Relaxed structures: CoNi2Al3

Films of CoNi2Al3 with (100) faces were cut to different thicknesses. Each has the bulk's composition, and bare surfaces. Indices refer to the conventional cell of the ordered crystal (Cmmm). On the cubic axes of the simpler crystal in which Co and Ni aren't told apart, (100) is of the type {110}. The in-plane lattice was held at the bulk's, and all atoms relaxed.

CoNi2Al3 (Cmmm), relaxed in PBEsol (VASP):
{"group": "Cmmm", "cell": {"a": 4.047, "b": 12.151, "c": 2.827}, "sites": [["Al", "2c", 0, 0.5, 0.5], ["Al", "4j", 0, 0.1648, 0.5], ["Co", "2a", 0, 0, 0], ["Ni", "4i", 0, 0.3325, 0]]}

The (100) surface of CoNi2Al3 (Cmmm), 4.0 Å film, relaxed in PBEsol (VASP):
12
Lattice="12.1507 0 0 0 2.8275 0 0 0 15.0235" pbc="T T F"
Al 0 1.414 6.443
Al 4.085 1.414 6.355
Al 8.066 1.414 6.355
Ni 2.048 0 6.638
Co 6.075 0 6.62
Ni 10.103 0 6.638
Co 0 0 8.404
Ni 4.027 0 8.385
Ni 8.123 0 8.385
Al 6.075 1.414 8.581
Al 1.99 1.414 8.668
Al 10.16 1.414 8.668

The (100) surface of CoNi2Al3 (Cmmm), 6.1 Å film, relaxed in PBEsol (VASP):
18
Lattice="12.1507 0 0 0 2.8275 0 0 0 17.047" pbc="T T F"
Al 4.09 1.414 6.38
Al 8.06 1.414 6.38
Al 0 1.414 6.456
Ni 2.05 0 6.604
Co 6.075 0 6.624
Ni 10.101 0 6.604
Co 0 0 8.524
Ni 4.027 0 8.524
Ni 8.124 0 8.524
Al 2.004 1.414 8.524
Al 6.075 1.414 8.524
Al 10.147 1.414 8.524
Ni 2.05 0 10.443
Co 6.075 0 10.423
Ni 10.101 0 10.443
Al 0 1.414 10.591
Al 4.09 1.414 10.667
Al 8.06 1.414 10.667

The (100) surface of CoNi2Al3 (Cmmm), 8.1 Å film, relaxed in PBEsol (VASP):
24
Lattice="12.1507 0 0 0 2.8275 0 0 0 19.0705" pbc="T T F"
Al 4.091 1.414 6.371
Al 8.06 1.414 6.371
Al 0 1.414 6.463
Ni 2.05 0 6.598
Co 6.075 0 6.631
Ni 10.101 0 6.598
Ni 4.025 0 8.544
Ni 8.126 0 8.544
Al 1.997 1.414 8.515
Al 6.075 1.414 8.523
Al 10.154 1.414 8.515
Co 0 0 8.562
Ni 2.05 0 10.527
Co 6.075 0 10.508
Ni 10.101 0 10.527
Al 0 1.414 10.548
Al 4.078 1.414 10.555
Al 8.072 1.414 10.555
Co 0 0 12.439
Ni 4.025 0 12.472
Ni 8.126 0 12.472
Al 6.075 1.414 12.607
Al 1.985 1.414 12.699
Al 10.166 1.414 12.699
